Computed properties of Ta2V3MoC6 (P3m1)

This crystal was built from Ta2Nb3MoC6 (P3m1; itself made from TaC by substitution) by replacing Nb by V.

Method
Structure relaxed by PBEsol in a DFT program. Relaxed separately: the machine-learned potential PET-OMAD-S and r2SCAN.

Computing times, on virtual CPUs of a shared Intel Xeon (Granite Rapids) server
Method | k-points | One run
PBEsol | 11×11×2 | 64 s on 1 CPU
r2SCAN | 11×11×2 | 66 s on 1 CPU
PET-OMAD-S | n/a | under 1 s on 1 CPU
One run is the wall time to compute the 12-atom cell from scratch, at fixed geometry with those k-points, plus any analysis of its bands, orbitals and charges, which differs between methods.

The density of states is a broadened average over interpolated bands, and can be 20% or more from the value at the Fermi level itself. The formation energy's elemental references include diamond-cubic C.

Structure
data_Ta2V3MoC6
_symmetry_space_group_name_H-M 'P3m1'
_symmetry_Int_Tables_number 156
_cell_length_a 3.034
_cell_length_b 3.034
_cell_length_c 14.681
_cell_angle_alpha 90
_cell_angle_beta 90
_cell_angle_gamma 120
loop_
_atom_site_label
_atom_site_fract_x
_atom_site_fract_y
_atom_site_fract_z
C1 0.6667 0.3333 0.093
C2 0 0 0.2511
C3 0.3333 0.6667 0.4088
C4 0.6667 0.3333 0.5866
C5 0 0 0.7438
C6 0.3333 0.6667 0.9167
V1 0.3333 0.6667 0.1748
V2 0.6667 0.3333 0.3267
V3 0.3333 0.6667 0.6637
Mo1 0.6667 0.3333 0.8319
Ta1 0 0 0.0044
Ta2 0 0 0.4985

Properties
Formation energy (eV/atom): PBEsol gives −0.452, PET-OMAD-S gives −0.458, r2SCAN gives −0.496
Volume per atom (Å³): PBEsol gives 9.75, PET-OMAD-S gives 9.74, r2SCAN gives 9.94
Bulk modulus (GPa): PET-OMAD-S gives 301
Density of states within 0.4 eV of E_F (states/eV per atom): PBEsol gives 0.47, r2SCAN gives 0.46

It has no band gap in PBEsol.

Stability
At 0 K, PET-OMAD-S finds it unstable, with imaginary vibration in a supercell of 48 atoms (down to 158i cm⁻¹).